Computed properties of CdHfO2Se (P4/mmm)

This crystal was built from CdTiO2S (P4/mmm; itself made from CdTiO3 by substitution) by replacing S by Se, then replacing Ti by Hf.

How was it computed?
We optimised the atoms and lattice with plane-wave PBEsol in Quantum ESPRESSO, keeping the symmetry. We then ran LAK (VASP) on the result. For comparison we relaxed it with the machine-learned potential PET-OMat-S.

Computing times, on virtual CPUs of a shared server
Method | k-points | One run
PBEsol (Quantum ESPRESSO) | 9×9×7 | 2.6 min on 2 CPUs
LAK (VASP) | 9×9×7 | not given
PET-OMat-S | n/a | under 1 s on 1 CPU
One run is the wall time to compute the 5-atom cell from scratch, at fixed geometry with those k-points, plus any analysis of its bands, orbitals and charges, which differs between methods.

A machine-learned potential finds that this structure, once disturbed, distorts and gains at least 149 meV per atom. The density of states is a broadened average over interpolated bands, and can be 20% or more from the value at the Fermi level itself.

Where are the atoms?
data_CdHfO2Se
_symmetry_space_group_name_H-M 'P4/mmm'
_symmetry_Int_Tables_number 123
_cell_length_a 3.996
_cell_length_b 3.996
_cell_length_c 5.519
_cell_angle_alpha 90
_cell_angle_beta 90
_cell_angle_gamma 90
loop_
_atom_site_label
_atom_site_fract_x
_atom_site_fract_y
_atom_site_fract_z
O1 0 0.5 0.5
Se1 0.5 0.5 0
Hf1 0.5 0.5 0.5
Cd1 0 0 0

What does the calculation predict?
Property | Method and value
Formation energy (eV/atom) | PBEsol gives −1.839
Volume per atom (Å³) | PBEsol gives 17.63, PET-OMat-S gives 18.33
Bulk modulus (GPa) | PET-OMat-S gives 99
Density of states at E_F (states/eV per atom) | PBEsol gives 0.23, LAK gives 0.16

It has no band gap in PBEsol, and the states at the Fermi level are mainly O p.

What is known of its stability?
At 0 K, PET-OMat-S finds it unstable, with imaginary vibration at the zone centre (down to 226i cm⁻¹).